Relaxed structures: HfSTe

Biaxial strain was applied to a sheet of HfSTe in its plane. Positive strain is tensile. Only the atoms relaxed in the strained cells.

A sheet of HfSTe, +0.75% biaxial strain in its plane, relaxed in PBE (VASP):
3
Lattice="3.7445 0 0 -1.8722 3.2428 0 0 0 16.6838" pbc="T T F"
S 1.872 1.081 6.649
Hf 0 2.162 8.026
Te 1.872 1.081 10.014

A sheet of HfSTe, +1.5% biaxial strain in its plane, relaxed in PBE (VASP):
3
Lattice="3.7724 0 0 -1.8862 3.267 0 0 0 16.6838" pbc="T T F"
S 1.886 1.089 6.657
Hf 0 2.178 8.025
Te 1.886 1.089 10.007

A sheet of HfSTe, +2.25% biaxial strain in its plane, relaxed in PBE (VASP):
3
Lattice="3.8002 0 0 -1.9001 3.2911 0 0 0 16.6838" pbc="T T F"
S 1.9 1.097 6.665
Hf 0 2.194 8.024
Te 1.9 1.097 10
